Relaxed structures: Ba4PtO6

One point defect at a time was put into Ba4PtO6: O vacancy; Ba interstitial. The perfect cell has 44 atoms. Its lattice was held, and the atoms relaxed.

Ba4PtO6 (R-3c), relaxed in HSE06:
{"group": "R-3c", "cell": {"a": 10.227, "c": 12.652}, "sites": [["Ba", "6a", 0, 0, 0.25], ["Ba", "18e", 0, 0.3709, 0.25], ["O", "36f", 0.0226, 0.1761, 0.4061], ["Pt", "6b", 0, 0, 0]]}

Ba4PtO6 (R-3c), relaxed in r2SCAN+D3(BJ):
{"group": "R-3c", "cell": {"a": 10.193, "c": 12.672}, "sites": [["Ba", "6a", 0, 0, 0.25], ["Ba", "18e", 0, 0.3679, 0.25], ["O", "36f", 0.0216, 0.1774, 0.4055], ["Pt", "6b", 0, 0, 0]]}

A neutral O vacancy in Ba4PtO6 (R-3c), 44-atom cell, relaxed in HSE06:
43
Lattice="5.1134 8.8567 0 5.1134 -8.8567 0 5.1134 2.9522 -8.4346" pbc="T T T"
O 9.222 -1.368 -7.579
O 11.932 -0.233 -7.463
Ba 10.221 5.799 -7.508
Ba 7.014 0.347 -7.396
O 9.527 1.467 -7.418
Ba 6.444 5.932 -7.408
O 9.221 -4.493 -7.288
Ba 12.119 2.596 -7.296
O 6.825 3.196 -7.238
O 9.63 10.283 -7.203
Pt 10.212 -0.07 -6.291
O 5.806 -1.435 -5.465
Ba 8.225 -2.536 -5.399
O 11.256 4.522 -5.399
O 8.604 5.715 -5.412
Ba 8.888 2.94 -5.289
Ba 5.081 3.072 -5.317
Ba 8.379 8.539 -5.273
O 10.854 -1.701 -5.095
O 8.52 0.139 -5.136
O 11.185 1.282 -5.072
Pt 5.168 -2.954 -4.234
O 4.044 1.706 -3.407
O 6.759 2.867 -3.373
Ba 10.204 -0.091 -3.158
Ba 7.149 5.604 -3.152
Ba 6.883 -5.655 -3.128
O 6.905 -2.792 -3.058
O 4.154 -1.564 -3.05
Ba 6.395 0.091 -3.063
O 9.569 4.387 -2.992
Pt 5.035 3.117 -2.229
O 5.751 -7.284 -1.224
O 8.577 -0.203 -1.168
O 6.163 7.513 -1.166
Ba 3.271 0.373 -1.084
Ba 8.293 2.611 -1.052
Ba 5.2 -2.864 -1.039
O 3.371 3.278 -0.997
O 6.072 4.388 -0.965
Ba 8.919 -2.909 -0.944
O 5.76 0.875 -0.606
Pt 0.027 0.03 -0.004

A neutral O vacancy in Ba4PtO6 (R-3c), 44-atom cell, relaxed in PBEsol:
43
Lattice="5.0698 8.7812 0 5.0698 -8.7812 0 5.0698 2.9271 -8.3815" pbc="T T T"
Pt 5.092 2.955 -8.38
O 9.145 -1.371 -7.551
Ba 10.142 5.745 -7.46
O 11.856 -0.219 -7.429
O 9.43 1.479 -7.381
Ba 6.424 5.882 -7.367
Ba 6.934 0.321 -7.341
O 9.133 -4.422 -7.244
Ba 12.013 2.59 -7.243
O 6.778 3.153 -7.168
O 9.526 10.188 -7.134
Pt 10.128 -0.068 -6.254
Ba 8.175 -2.539 -5.372
O 5.78 -1.412 -5.44
O 11.167 4.458 -5.374
O 8.512 5.678 -5.39
Ba 8.781 2.917 -5.251
Ba 5.018 3.079 -5.269
Ba 8.326 8.493 -5.242
O 10.786 -1.695 -5.059
O 8.428 0.13 -5.097
O 11.092 1.295 -5.027
Pt 5.128 -2.931 -4.205
O 4.018 1.659 -3.388
O 6.714 2.847 -3.357
Ba 6.819 -5.63 -3.113
Ba 10.112 -0.094 -3.135
Ba 6.369 0.092 -3.053
Ba 7.062 5.583 -3.135
O 6.874 -2.784 -3.029
O 4.112 -1.53 -3.025
O 9.467 4.337 -2.959
Pt 4.993 3.074 -2.207
O 5.721 -7.214 -1.226
O 8.475 -0.188 -1.164
O 6.107 7.417 -1.162
Ba 3.249 0.339 -1.076
Ba 8.237 2.625 -1.055
Ba 8.817 -2.891 -0.952
Ba 5.158 -2.829 -1.035
O 3.328 3.224 -0.976
O 6.017 4.363 -0.951
O 5.713 0.875 -0.624

A neutral O vacancy in Ba4PtO6 (R-3c), 44-atom cell, relaxed in r2SCAN:
43
Lattice="5.1217 8.871 0 5.1217 -8.871 0 5.1217 2.957 -8.4656" pbc="T T T"
O 9.237 -1.379 -7.618
O 11.965 -0.225 -7.498
O 9.534 1.483 -7.45
Ba 10.242 5.803 -7.535
Ba 7.011 0.332 -7.417
Ba 6.479 5.942 -7.44
O 9.231 -4.481 -7.317
Ba 12.139 2.61 -7.318
O 6.844 3.192 -7.251
O 9.63 10.296 -7.215
Pt 10.229 -0.068 -6.316
O 5.829 -1.431 -5.491
Ba 8.253 -2.559 -5.424
O 11.278 4.514 -5.423
O 8.607 5.731 -5.438
Ba 8.882 2.947 -5.305
Ba 5.078 3.1 -5.328
Ba 8.403 8.571 -5.293
O 8.522 0.135 -5.15
O 10.887 -1.71 -5.111
O 11.203 1.298 -5.084
Pt 5.178 -2.96 -4.249
O 4.056 1.69 -3.42
O 6.776 2.875 -3.387
Ba 10.218 -0.093 -3.168
Ba 7.142 5.632 -3.162
Ba 6.89 -5.679 -3.143
O 6.934 -2.803 -3.063
O 4.157 -1.553 -3.059
Ba 6.426 0.09 -3.084
O 9.572 4.387 -2.995
Pt 5.041 3.117 -2.235
O 5.773 -7.293 -1.233
O 8.576 -0.196 -1.174
O 6.171 7.506 -1.172
Ba 3.281 0.352 -1.087
Ba 8.314 2.638 -1.062
Ba 5.209 -2.861 -1.045
Ba 8.915 -2.918 -0.956
O 3.367 3.265 -0.992
O 6.081 4.4 -0.962
O 5.775 0.881 -0.623
Pt 0.025 0.029 -0.001

A neutral O vacancy in Ba4PtO6 (R-3c), 44-atom cell, relaxed in r2SCAN+D3(BJ):
43
Lattice="5.0966 8.8276 0 5.0966 -8.8276 0 5.0966 2.9425 -8.4482" pbc="T T T"
O 9.189 -1.374 -7.605
O 11.912 -0.223 -7.485
Ba 10.192 5.776 -7.517
Ba 6.973 0.324 -7.399
O 9.486 1.483 -7.439
Ba 6.455 5.912 -7.427
O 9.182 -4.454 -7.302
Ba 12.08 2.6 -7.302
O 6.814 3.174 -7.231
O 9.58 10.243 -7.194
Pt 10.179 -0.067 -6.304
O 5.804 -1.42 -5.48
Ba 8.219 -2.557 -5.414
O 11.224 4.488 -5.414
O 8.558 5.704 -5.426
Ba 8.832 2.933 -5.291
Ba 5.05 3.093 -5.313
Ba 8.364 8.535 -5.282
O 10.834 -1.706 -5.1
O 8.476 0.136 -5.137
O 11.151 1.296 -5.071
Pt 5.152 -2.946 -4.239
O 4.035 1.676 -3.416
O 6.747 2.861 -3.383
Ba 10.168 -0.093 -3.161
Ba 7.097 5.61 -3.154
Ba 6.857 -5.655 -3.138
O 6.908 -2.791 -3.056
Ba 6.404 0.088 -3.085
O 4.134 -1.541 -3.049
O 9.521 4.362 -2.986
Pt 5.016 3.1 -2.229
O 5.748 -7.255 -1.232
O 8.529 -0.196 -1.173
O 6.143 7.463 -1.171
Ba 3.269 0.344 -1.083
Ba 8.269 2.629 -1.063
Ba 8.865 -2.905 -0.958
Ba 5.184 -2.848 -1.043
O 3.345 3.246 -0.986
O 6.053 4.382 -0.956
O 5.755 0.888 -0.628
Pt 0.025 0.027 0

A neutral Ba interstitial in Ba4PtO6 (R-3c), 44-atom cell, spin-polarized, relaxed in HSE06:
45
Lattice="5.1134 8.8567 0 5.1134 -8.8567 0 5.1134 2.9522 -8.4346" pbc="T T T"
Ba 11.976 2.256 -8.069
O 12.094 -0.427 -7.933
O 9.48 1.557 -7.576
O 9.066 -1.389 -7.458
Ba 6.992 0.301 -7.379
O 6.898 3.121 -7.444
Ba 11.465 -2.949 -7.325
Ba 10.196 5.754 -7.318
O 9.571 10.346 -7.171
O 9.267 -4.617 -7.135
Pt 10.164 -0.011 -6.378
O 8.201 5.451 -5.596
Ba 8.288 8.316 -5.453
O 5.712 -1.432 -5.442
O 11.333 1.347 -5.369
Ba 8.035 -5.904 -5.272
Ba 5.899 2.952 -5.272
Ba 9.16 2.952 -5.272
O 11.333 4.557 -5.174
Ba 8.288 -2.412 -5.09
O 10.826 -1.52 -5.102
O 8.201 0.453 -4.947
Pt 10.164 5.915 -4.166
O 4.153 1.665 -3.408
O 4.457 4.415 -3.372
Ba 6.352 -0.003 -3.218
Ba 10.196 0.15 -3.225
Ba 6.992 5.603 -3.164
O 3.953 -1.564 -3.085
O 6.898 2.783 -3.099
O 9.48 4.348 -2.968
O 6.981 -2.525 -2.61
Ba 6.862 -5.208 -2.474
Pt 5.137 2.923 -2.09
O 6.098 7.548 -1.272
O 5.778 -7.249 -1.197
O 8.608 -0.092 -1.242
Ba 3.175 0.333 -1.178
Ba 4.917 -2.952 -1.054
Ba 3.946 5.904 -1.054
O 5.778 1.344 -0.911
Ba 8.289 2.619 -0.931
O 3.495 3.044 -0.867
O 6.098 4.261 -0.837
Pt 0.024 0.03 -0.019

A neutral Ba interstitial in Ba4PtO6 (R-3c), 44-atom cell, spin-polarized, relaxed in PBEsol:
45
Lattice="5.0698 8.7812 0 5.0698 -8.7812 0 5.0698 2.9271 -8.3815" pbc="T T T"
Ba 11.867 2.24 -8.017
O 12.009 -0.438 -7.902
O 9.363 1.548 -7.53
O 8.986 -1.414 -7.422
O 6.866 3.082 -7.394
Ba 11.384 -2.929 -7.289
Ba 6.92 0.278 -7.333
Ba 10.125 5.699 -7.259
O 9.173 -4.572 -7.085
O 9.467 10.239 -7.116
Pt 10.067 -0.022 -6.343
O 8.122 5.417 -5.565
O 5.684 -1.399 -5.407
O 11.231 1.343 -5.359
Ba 8.23 8.262 -5.431
Ba 7.954 -5.854 -5.238
Ba 5.834 2.927 -5.238
Ba 9.054 2.927 -5.238
O 10.754 -1.528 -5.07
O 11.231 4.511 -5.118
Ba 8.23 -2.408 -5.046
O 8.122 0.437 -4.912
Pt 10.067 5.876 -4.133
O 4.103 1.645 -3.392
O 4.397 4.396 -3.361
Ba 6.314 0.002 -3.187
Ba 10.125 0.155 -3.218
O 3.917 -1.513 -3.055
O 6.866 2.772 -3.083
Ba 6.92 5.576 -3.144
O 9.363 4.306 -2.947
O 6.939 -2.489 -2.575
Ba 6.797 -5.168 -2.46
Pt 5.095 2.904 -2.07
O 8.523 -0.089 -1.264
O 6.059 7.463 -1.28
O 5.75 -7.182 -1.202
Ba 3.165 0.317 -1.176
Ba 4.878 -2.927 -1.048
Ba 3.904 5.854 -1.048
O 5.75 1.328 -0.894
Ba 8.235 2.61 -0.919
O 3.453 3.016 -0.832
O 6.059 4.245 -0.815
Pt 0.025 0.023 -0.025

A neutral Ba interstitial in Ba4PtO6 (R-3c), 44-atom cell, spin-polarized, relaxed in r2SCAN:
45
Lattice="5.1217 8.871 0 5.1217 -8.871 0 5.1217 2.957 -8.4656" pbc="T T T"
Ba 11.992 2.266 -8.098
O 12.125 -0.435 -7.975
O 9.476 1.563 -7.604
O 9.08 -1.41 -7.49
O 6.923 3.12 -7.47
Ba 11.494 -2.956 -7.361
Ba 6.992 0.287 -7.405
Ba 10.219 5.759 -7.338
O 9.271 -4.619 -7.161
O 9.573 10.351 -7.19
Pt 10.175 -0.017 -6.403
O 8.203 5.463 -5.621
O 5.733 -1.423 -5.462
Ba 8.31 8.342 -5.48
O 11.349 1.353 -5.399
Ba 8.045 -5.914 -5.291
Ba 5.91 2.957 -5.291
Ba 9.162 2.957 -5.291
O 11.349 4.561 -5.183
Ba 8.31 -2.428 -5.102
O 10.855 -1.534 -5.12
O 8.203 0.451 -4.961
Pt 10.175 5.931 -4.179
O 4.149 1.662 -3.421
O 4.452 4.434 -3.392
Ba 6.373 -0.001 -3.221
Ba 10.219 0.155 -3.245
Ba 6.992 5.627 -3.177
O 3.958 -1.547 -3.092
O 6.923 2.794 -3.112
O 9.476 4.351 -2.978
O 7.003 -2.522 -2.608
Ba 6.871 -5.223 -2.484
Pt 5.147 2.931 -2.094
O 8.616 -0.093 -1.262
O 6.118 7.549 -1.284
O 5.799 -7.26 -1.207
Ba 3.191 0.323 -1.183
Ba 4.92 -2.957 -1.058
Ba 3.948 5.914 -1.058
O 5.799 1.346 -0.909
Ba 8.313 2.634 -0.933
O 3.494 3.05 -0.854
O 6.118 4.279 -0.832
Pt 0.025 0.026 -0.022

A neutral Ba interstitial in Ba4PtO6 (R-3c), 44-atom cell, spin-polarized, relaxed in r2SCAN+D3(BJ):
45
Lattice="5.0966 8.8276 0 5.0966 -8.8276 0 5.0966 2.9425 -8.4482" pbc="T T T"
Ba 11.932 2.263 -8.075
O 12.06 -0.428 -7.955
O 9.426 1.561 -7.588
O 9.033 -1.411 -7.476
O 6.895 3.107 -7.454
Ba 11.443 -2.941 -7.35
Ba 6.953 0.28 -7.39
Ba 10.172 5.73 -7.32
O 9.524 10.295 -7.172
O 9.221 -4.593 -7.147
Pt 10.124 -0.018 -6.39
O 8.161 5.436 -5.608
O 5.709 -1.411 -5.453
Ba 8.273 8.306 -5.469
O 11.293 1.348 -5.384
Ba 8.011 -5.885 -5.28
Ba 5.888 2.943 -5.28
Ba 9.115 2.943 -5.28
O 11.293 4.537 -5.177
Ba 8.273 -2.421 -5.092
O 10.806 -1.532 -5.107
O 8.161 0.449 -4.953
Pt 10.124 5.903 -4.17
O 4.124 1.65 -3.413
O 4.427 4.417 -3.389
Ba 6.346 -0.002 -3.21
Ba 10.172 0.155 -3.24
Ba 6.953 5.605 -3.17
O 3.937 -1.532 -3.085
O 6.895 2.778 -3.106
O 9.426 4.324 -2.972
O 6.964 -2.514 -2.605
Ba 6.835 -5.206 -2.485
Pt 5.121 2.919 -2.089
O 8.57 -0.098 -1.266
O 6.093 7.507 -1.283
O 5.773 -7.224 -1.206
Ba 3.18 0.318 -1.182
Ba 4.889 -2.943 -1.056
Ba 3.926 5.885 -1.056
O 5.773 1.339 -0.906
Ba 8.277 2.625 -0.93
O 3.473 3.04 -0.846
O 6.093 4.264 -0.83
Pt 0.024 0.024 -0.023
